Monoclinic In2GaAlS5O from first principles

This crystal was derived from Ga3AlO6 (Cm; itself made from Ga2O3 by substitution) by replacing 83.3% of the O by S in an ordered pattern, then replacing 66.7% of the Ga by In in an ordered pattern.

The geometry is from PBE (Quantum ESPRESSO, 50 Ry cutoff) under symmetry constraints. Single-point runs followed with the hybrid HSE06@PBE (GPAW) and r2SCAN+D3(BJ) (VASP). Values from the machine-learned potential SevenNet-0 follow a separate relaxation.

Computing times, on virtual CPUs of a shared server
Method | k-points | One run
PBE (Quantum ESPRESSO) | 8×4×8 | 4.8 min on 8 CPUs
r2SCAN+D3(BJ) (VASP) | 8×4×8 | not given
HSE06@PBE (GPAW) | 4×2×4 | not given
SevenNet-0 | n/a | under 1 s on 1 CPU
One run is the wall time to compute the 10-atom cell from scratch, at fixed geometry with those k-points, plus any analysis of its bands, orbitals and charges, which differs between methods.

A machine-learned potential finds that this structure, once disturbed, distorts and gains at least 95 meV per atom. The HSE06@PBE k-mesh misses a band edge, which was reached by a step of 0.20 eV along the PBE bands. The formation energy's elemental references include the S8 molecule.

The crystal is monoclinic (Cm). Its primitive cell in extended XYZ format, in Å:
10
Lattice="0 3.5464 0 -1.6222 0 6.8924 7.9438 -1.7732 0.1822" pbc="T T T"
S -0.16 1.773 1.281
S 6.838 0 4.815
S 4.228 1.773 3.361
S 3.52 1.773 6.33
S 2.673 0 0.999
O 1.565 0 3.624
Al 1.85 1.773 2.596
Ga 4.522 0 5.098
In 0.434 0 5.493
In 6.138 1.773 1.775

Al has 2 O at 2.07 and 4 S at 2.40 to 2.52 Å; Ga has 5 S at 2.33 to 2.50 Å.

Property | Method and value
Band gap (eV) | PBE gives 0.44, HSE06@PBE gives 1.17, r2SCAN+D3(BJ) gives 0.80
Formation energy (eV/atom) | PBE gives −0.738, SevenNet-0 gives −0.765
Volume per atom (Å³) | PBE gives 19.52, SevenNet-0 gives 19.52
Bulk modulus (GPa) | SevenNet-0 gives 63

In PBE the gap is indirect; the valence edge is mainly S p.

At 0 K, SevenNet-0 finds no imaginary vibration in a supercell of 40 atoms.